Relaxed structures: InGa2As3

In InGa2As3, one Ga atom in 8 (site 2 of 3) was replaced by Be, Al or Si. All runs used one cell of 24 atoms, in which the atoms and the lattice relaxed.

InGa2As3 (P-4m2), relaxed in r2SCAN:
{"group": "P-4m2", "cell": {"a": 4.102, "c": 17.529}, "sites": [["As", "2g", 0, 0.5, 0.2369], ["As", "2g", 0, 0.5, 0.5786], ["As", "2g", 0, 0.5, 0.9208], ["Ga", "1b", 0.5, 0.5, 0], ["Ga", "1d", 0, 0, 0.5], ["Ga", "2e", 0, 0, 0.1584], ["In", "2f", 0.5, 0.5, 0.3291]]}

InGa2As3 (P-4m2), relaxed in PBEsol:
{"group": "P-4m2", "cell": {"a": 4.096, "c": 17.482}, "sites": [["As", "2g", 0, 0.5, 0.2371], ["As", "2g", 0, 0.5, 0.5787], ["As", "2g", 0, 0.5, 0.9208], ["Ga", "1b", 0.5, 0.5, 0], ["Ga", "1d", 0, 0, 0.5], ["Ga", "2e", 0, 0, 0.1586], ["In", "2f", 0.5, 0.5, 0.3292]]}

InGa2As3 (P-4m2), relaxed in r2SCAN+D4:
{"group": "P-4m2", "cell": {"a": 4.086, "c": 17.464}, "sites": [["As", "2g", 0, 0.5, 0.2367], ["As", "2g", 0, 0.5, 0.5786], ["As", "2g", 0, 0.5, 0.9209], ["Ga", "1b", 0.5, 0.5, 0], ["Ga", "1d", 0, 0, 0.5], ["Ga", "2e", 0, 0, 0.1583], ["In", "2f", 0.5, 0.5, 0.3291]]}

InGa2As3 (P-4m2), relaxed in HSE06:
{"group": "P-4m2", "cell": {"a": 4.111, "c": 17.551}, "sites": [["As", "2g", 0, 0.5, 0.2375], ["As", "2g", 0, 0.5, 0.5788], ["As", "2g", 0, 0.5, 0.9206], ["Ga", "1b", 0.5, 0.5, 0], ["Ga", "1d", 0, 0, 0.5], ["Ga", "2e", 0, 0, 0.1588], ["In", "2f", 0.5, 0.5, 0.3293]]}

Be substituting for Ga (site 2 of 3) in InGa2As3 (P-4m2), 1 in 8, relaxed in r2SCAN:
{"group": "I-42m", "cell": {"a": 5.752, "c": 34.857}, "sites": [["As", "8i", 0.2373, 0.2373, 0.964], ["As", "8i", 0.2482, 0.2482, 0.6161], ["As", "8i", 0.2488, 0.2488, 0.79], ["Be", "2a", 0, 0, 0], ["Ga", "2b", 0, 0, 0.5], ["Ga", "4d", 0, 0.5, 0.25], ["Ga", "8h", 0, 0.5, 0.0759], ["In", "4e", 0, 0, 0.1625], ["In", "4e", 0, 0, 0.3365]]}

Be substituting for Ga (site 2 of 3) in InGa2As3 (P-4m2), 1 in 8, relaxed in PBEsol:
{"group": "I-42m", "cell": {"a": 5.737, "c": 34.738}, "sites": [["As", "8i", 0.2361, 0.2361, 0.9643], ["As", "8i", 0.2477, 0.2477, 0.616], ["As", "8i", 0.2484, 0.2484, 0.7901], ["Be", "2a", 0, 0, 0], ["Ga", "2b", 0, 0, 0.5], ["Ga", "4d", 0, 0.5, 0.25], ["Ga", "8h", 0, 0.5, 0.0757], ["In", "4e", 0, 0, 0.1623], ["In", "4e", 0, 0, 0.3365]]}

Be substituting for Ga (site 2 of 3) in InGa2As3 (P-4m2), 1 in 8, relaxed in r2SCAN+D4:
{"group": "I-42m", "cell": {"a": 5.729, "c": 34.728}, "sites": [["As", "8i", 0.2371, 0.2371, 0.9641], ["As", "8i", 0.248, 0.248, 0.616], ["As", "8i", 0.2487, 0.2487, 0.79], ["Be", "2a", 0, 0, 0], ["Ga", "2b", 0, 0, 0.5], ["Ga", "4d", 0, 0.5, 0.25], ["Ga", "8h", 0, 0.5, 0.0758], ["In", "4e", 0, 0, 0.1624], ["In", "4e", 0, 0, 0.3365]]}

Be substituting for Ga (site 2 of 3) in InGa2As3 (P-4m2), 1 in 8, relaxed in HSE06:
{"group": "I-42m", "cell": {"a": 5.752, "c": 35.001}, "sites": [["As", "8i", 0.2367, 0.2367, 0.9641], ["As", "8i", 0.248, 0.248, 0.6162], ["As", "8i", 0.2487, 0.2487, 0.79], ["Be", "2a", 0, 0, 0], ["Ga", "2b", 0, 0, 0.5], ["Ga", "4d", 0, 0.5, 0.25], ["Ga", "8h", 0, 0.5, 0.0761], ["In", "4e", 0, 0, 0.1627], ["In", "4e", 0, 0, 0.3363]]}

Al substituting for Ga (site 2 of 3) in InGa2As3 (P-4m2), 1 in 8, relaxed in r2SCAN:
{"group": "I-42m", "cell": {"a": 5.803, "c": 35.058}, "sites": [["Al", "2a", 0, 0, 0], ["As", "8i", 0.2498, 0.2498, 0.1185], ["As", "8i", 0.2499, 0.2499, 0.2893], ["As", "8i", 0.25, 0.25, 0.9605], ["Ga", "2b", 0, 0, 0.5], ["Ga", "4d", 0, 0.5, 0.25], ["Ga", "8h", 0, 0.5, 0.0792], ["In", "4e", 0, 0, 0.1646], ["In", "4e", 0, 0, 0.3355]]}

Al substituting for Ga (site 2 of 3) in InGa2As3 (P-4m2), 1 in 8, relaxed in PBEsol:
{"group": "I-42m", "cell": {"a": 5.793, "c": 34.951}, "sites": [["Al", "2a", 0, 0, 0], ["As", "8i", 0.2497, 0.2497, 0.1186], ["As", "8i", 0.2497, 0.2497, 0.4604], ["As", "8i", 0.2498, 0.2498, 0.2893], ["Ga", "2b", 0, 0, 0.5], ["Ga", "4d", 0, 0.5, 0.25], ["Ga", "8h", 0, 0.5, 0.0793], ["In", "4e", 0, 0, 0.1647], ["In", "4e", 0, 0, 0.3355]]}

Al substituting for Ga (site 2 of 3) in InGa2As3 (P-4m2), 1 in 8, relaxed in r2SCAN+D4:
{"group": "I-42m", "cell": {"a": 5.78, "c": 34.929}, "sites": [["Al", "2a", 0, 0, 0], ["As", "8i", 0.2497, 0.2497, 0.1184], ["As", "8i", 0.2498, 0.2498, 0.2893], ["As", "8i", 0.25, 0.25, 0.4605], ["Ga", "2b", 0, 0, 0.5], ["Ga", "4d", 0, 0.5, 0.25], ["Ga", "8h", 0, 0.5, 0.0792], ["In", "4e", 0, 0, 0.1646], ["In", "4e", 0, 0, 0.3355]]}

Al substituting for Ga (site 2 of 3) in InGa2As3 (P-4m2), 1 in 8, relaxed in HSE06:
{"group": "I-42m", "cell": {"a": 5.814, "c": 35.094}, "sites": [["Al", "2a", 0, 0, 0], ["As", "8i", 0.2498, 0.2498, 0.9604], ["As", "8i", 0.2499, 0.2499, 0.1187], ["As", "8i", 0.2499, 0.2499, 0.2894], ["Ga", "2b", 0, 0, 0.5], ["Ga", "4d", 0, 0.5, 0.25], ["Ga", "8h", 0, 0.5, 0.0794], ["In", "4e", 0, 0, 0.1647], ["In", "4e", 0, 0, 0.3354]]}

Si substituting for Ga (site 2 of 3) in InGa2As3 (P-4m2), 1 in 8, relaxed in r2SCAN:
{"group": "I-42m", "cell": {"a": 5.838, "c": 34.683}, "sites": [["As", "8i", 0.2445, 0.2445, 0.962], ["As", "8i", 0.2467, 0.2467, 0.6173], ["As", "8i", 0.248, 0.248, 0.7896], ["Ga", "2b", 0, 0, 0.5], ["Ga", "4d", 0, 0.5, 0.25], ["Ga", "8h", 0, 0.5, 0.0783], ["In", "4e", 0, 0, 0.1632], ["In", "4e", 0, 0, 0.3351], ["Si", "2a", 0, 0, 0]]}

Si substituting for Ga (site 2 of 3) in InGa2As3 (P-4m2), 1 in 8, relaxed in PBEsol:
{"group": "I-42m", "cell": {"a": 5.827, "c": 34.576}, "sites": [["As", "8i", 0.2446, 0.2446, 0.9619], ["As", "8i", 0.2462, 0.2462, 0.6174], ["As", "8i", 0.2476, 0.2476, 0.7897], ["Ga", "2b", 0, 0, 0.5], ["Ga", "4d", 0, 0.5, 0.25], ["Ga", "8h", 0, 0.5, 0.0783], ["In", "4e", 0, 0, 0.1631], ["In", "4e", 0, 0, 0.3349], ["Si", "2a", 0, 0, 0]]}

Si substituting for Ga (site 2 of 3) in InGa2As3 (P-4m2), 1 in 8, relaxed in r2SCAN+D4:
{"group": "I-42m", "cell": {"a": 5.816, "c": 34.529}, "sites": [["As", "8i", 0.2446, 0.2446, 0.962], ["As", "8i", 0.2465, 0.2465, 0.6172], ["As", "8i", 0.2478, 0.2478, 0.7897], ["Ga", "2b", 0, 0, 0.5], ["Ga", "4d", 0, 0.5, 0.25], ["Ga", "8h", 0, 0.5, 0.0782], ["In", "4e", 0, 0, 0.1631], ["In", "4e", 0, 0, 0.3351], ["Si", "2a", 0, 0, 0]]}
